Crystal record: BaV2Nb2O9 (Cmc21)

The starting structure is that of BaBi2Nb2O9 (Cmc21), with Bi replaced by V.

Method
VASP relaxed the atoms and the lattice in PBE+U, with PBE PAW potentials (O, V_pv, Nb_pv, Ba_sv_GW), a 520 eV cutoff, Gaussian smearing of 0.05 eV, U = 3.25 eV on V d and 4×4×4 k-points along the computed cell's own vectors. r2SCAN was run once at that geometry, with no U, from the same starting spins. The spins are collinear and spin–orbit coupling is left out, so no moment has an orbital part. An atom's moment is the part within a sphere round it, so the atoms' moments needn't add up to the cell's. In a test, such moments on V to Ni lay typically 0.2 to 0.4 μB from measured ordered moments. In a test, a search of spin orders like the one below ended with antiparallel spins for three in four known antiferromagnets, and with parallel ones for seven in eight ferromagnets.

Computing times, on virtual CPUs of a shared Intel Xeon server
Method | k-points | Work | Runs | Total CPU time
PBE+U (VASP) | 4×4×4 | 1 cell of 28 atoms, relaxed | 6 | 9.1 h
r2SCAN (VASP) | 4×4×4 | 1 cell of 28 atoms, fixed geometry | 1 | 4.9 h
A total includes any relaxation, mostly from another method's geometry, and further runs for band edges, spin states, other properties or references, whose cells and meshes can differ.

The atoms moved far, or the cell changed much in shape, as it relaxed. So its bonds may not be those of the starting structure. The PBE+U formation energy is against the pure elements, each relaxed by the same method but with no U on V. It includes the fitted corrections of Wang et al. (2021) that the Materials Project uses: −0.687 eV for each O and −1.700 eV for each V. In a test on known compounds, such values lay typically 0.05 eV per atom from measured enthalpies, and over 0.18 in one case of ten. It doesn't show whether the crystal is stable against other compounds.

Structure
The crystal is orthorhombic (Cmc21). Its 28-atom cell in fractional coordinates:
a, b, c = 5.776, 5.675, 13.69 Å; α, β, γ = 90°, 102.18°, 90°
O 0.153 0.9832 0.5217
O 0.5753 0.1069 0.1462
O 0.4114 0.353 0.3042
O 0.5709 0.6069 0.1462
O 0.9248 0.1056 0.8516
O 0.0733 0.1056 0.1484
O 0.8928 0.853 0.3042
O 0.5886 0.853 0.6958
O 0.9267 0.6056 0.8516
O 0.0752 0.6056 0.1484
O 0.4291 0.1069 0.8538
O 0.4247 0.6069 0.8538
O 0.847 0.4832 0.4783
O 0.6312 0.9832 0.4783
O 0.3688 0.4832 0.5217
O 0.1072 0.353 0.6958
O 0.7521 0.8563 0
O 0.2479 0.3563 0
V 0.1075 0.3109 0.5629
V 0.4554 0.8109 0.5629
V 0.8925 0.8109 0.4371
V 0.5446 0.3109 0.4371
Nb 0.1696 0.383 0.8393
Nb 0.6697 0.883 0.8393
Nb 0.3303 0.383 0.1607
Nb 0.8304 0.883 0.1607
Ba 0.7501 0.3706 0
Ba 0.2499 0.8706 0

Spin moments in μB, in the same order of atoms:
PBE+U: −0.03 0.00 −0.03 0.00 0.00 0.00 −0.03 −0.03 0.00 0.00 0.00 0.00 −0.03 −0.03 −0.03 −0.03 0.00 0.00 1.91 1.91 1.91 1.91 0.03 0.03 0.03 0.03 0.00 0.00
r2SCAN: −0.03 0.00 −0.03 0.00 0.00 0.00 −0.03 −0.03 0.00 0.00 0.00 0.00 −0.03 −0.03 −0.03 −0.03 0.00 0.00 1.86 1.86 1.86 1.86 0.04 0.04 0.04 0.04 0.00 0.00

Results
Net spin moment of the 28-atom cell: PBE+U gives 8.00 μB, r2SCAN gives 8.00 μB
Formation energy: PBE+U gives −2.876 eV/atom
Volume: PBE+U gives 15.67 Å³ per atom

In PBE+U the state given has parallel spins, and a gap at the computed k-points. Its spins started with sizes of 3 μB on V and 0.6 μB on Nb. The crystal was first relaxed from a start with parallel spins, and two other patterns of signs were then tried at that geometry. The first state is the one given. The nearest other had antiparallel spins that cancel, and lay 22 meV per atom of V above it. An order that wasn't tried may lie lower. The relaxation kept the symmetry of the atoms and their starting spins. Any distortions of under 0.02 Å were then averaged out.